Crystal record: In4SbAs3 (Cmmm)

In4SbAs3 was modelled from In4PAs3 (Cmmm; itself made from InAs by substitution) by replacing P by Sb.

VASP relaxed the cell in PBE, with PBE PAW potentials (As, In_d, Sb), a 520 eV cutoff, Gaussian smearing of 0.1 eV. A copy was also relaxed with the machine-learned potential SevenNet-l3i5.

Computing times, on virtual CPUs of a shared server
Method | k-points | One run
PBE (VASP) | 6×6×10 | 4 min on 2 CPUs
SevenNet-l3i5 | n/a | under 1 s on 1 CPU
One run is the wall time to compute the 8-atom cell from scratch, at fixed geometry with those k-points, plus any analysis of its bands, orbitals and charges, which differs between methods.

A machine-learned potential finds that this structure, once disturbed, distorts and gains at least 52 meV per atom. The density of states is a broadened average over interpolated bands, and can be 20% or more from the value at the Fermi level itself.

Method | Formation energy (eV/atom) | Volume per atom (Å³) | Bulk modulus (GPa) | Density of states at E_F (states/eV per atom)
PBE | −0.015 | 25.11 | n/a | 0.58
SevenNet-l3i5 | −0.034 | 25.07 | 55 | n/a

It has no band gap in PBE. The tight-binding model GFN1-xTB has no result, as it relaxes the crystal to another structure.

At 0 K, SevenNet-l3i5 finds it unstable, with imaginary vibration at the zone centre (down to 45i cm⁻¹).

data_In4SbAs3
_symmetry_space_group_name_H-M 'Cmmm'
_symmetry_Int_Tables_number 65
_cell_length_a 8.342
_cell_length_b 11.733
_cell_length_c 4.105
_cell_angle_alpha 90
_cell_angle_beta 90
_cell_angle_gamma 90
loop_
_atom_site_label
_atom_site_fract_x
_atom_site_fract_y
_atom_site_fract_z
Sb1 0 0 0.5
As1 0.25 0.25 0
As2 0 0.5 0.5
In1 0.2654 0 0
In2 0 0.2574 0.5